Monoclinic Ta5NbC3Se6 from first principles

This crystal was modelled from Nb2CSe2 (P-3m1) by relaxing it anew from a structure of space group C2/m, then replacing 83.3% of the Nb by Ta in an ordered pattern.

Method
The geometry is from r2SCAN+D3(BJ) (our DFT code, 500 eV cutoff) under symmetry constraints. Values from the hybrid HSE06+D3(BJ) (our DFT code) and rVV10 (our DFT code) follow a separate relaxation.

Computing times, on virtual CPUs of a shared AMD EPYC server
Method | k-points | One run
r2SCAN+D3(BJ) (our DFT code) | 6×6×3 | 2.4 min on 1 CPU
r2SCAN+D3(BJ) (VASP) | 6×6×3 | not given
rVV10 (our DFT code) | 6×6×3 | 2 min on 1 CPU
r2SCAN-L (VASP) | 6×6×3 | not given
r2SCAN+D3(BJ)-ATM (our DFT code) | 6×6×3 | 1.8 min on 1 CPU
HSE06+D3(BJ) (our DFT code) | 6×6×3 | 2.5 min on 6 CPUs
PBEsol+DMFT (w2dynamics) | 8×8×4 | not given
One run is the wall time to compute the 15-atom cell from scratch, at fixed geometry with those k-points, plus any analysis of its bands, orbitals and charges, which differs between methods. DMFT's k-points and times are for primitive cells, which can have fewer atoms, and one run covers its bands and all the iterations of its loop.

The formation energy's elemental references include diamond-cubic C. HSE06+D3(BJ) (our DFT code): In tests on layered crystals, this functional made a layer's own lattice about 1% too small, and put the layers about 3% too close. HSE06+D3(BJ) tends to make a metal's bands too wide and its moments too large, so a GGA is often nearer to measurement. The density of states is a broadened average over interpolated bands, and can be 20% or more from the value at the Fermi level itself.

Properties
Property | r2SCAN+D3(BJ) | HSE06+D3(BJ) | rVV10
Formation energy (eV/atom) | −0.928 | −0.945 | −0.745
Volume per atom (Å³) | 17.29 | 16.20 | 17.91
Density of states within 0.4 eV of E_F (states/eV per atom) | 0.22 | 0.18 | 0.24

It has no band gap in r2SCAN+D3(BJ), and the states at the Fermi level are mainly Ta d and Se p. It has none in HSE06+D3(BJ) either. Dynamical mean-field theory (PBEsol+DMFT in w2dynamics; U = 3 eV and J = 0.48 eV on Nb d; a static U of 3 eV on Se p) describes the paramagnet at 600 K. Such results depend on U and J, and some true Mott insulators stay metals. The paramagnet is a Fermi liquid. It has a mass enhancement of 1.0 and no large unscreened d moment.

Structure
The crystal is monoclinic (Cm). Its primitive cell in POSCAR format:
Ta5NbC3Se6
1.0
-2.866 4.9817 0.2428
-2.8658 -4.9816 0.243
-0.1912 -1.6607 9.0989
C Se Ta Nb
3 6 5 1
Direct
0.0035 0.0003 0.999
0.3298 0.6635 0.999
0.6667 0.3372 0.999
0.6667 0.5584 0.3227
0.0008 0.2265 0.3227
0.3326 0.8924 0.3227
0 0.774 0.6782
0.3334 0.4406 0.6782
0.6667 0.1075 0.6774
0.3348 0.0424 0.8731
0.6667 0.7103 0.8731
0.9985 0.3742 0.8731
0.3334 0.2908 0.1277
0.9999 0.624 0.1277
0.6667 0.9579 0.1264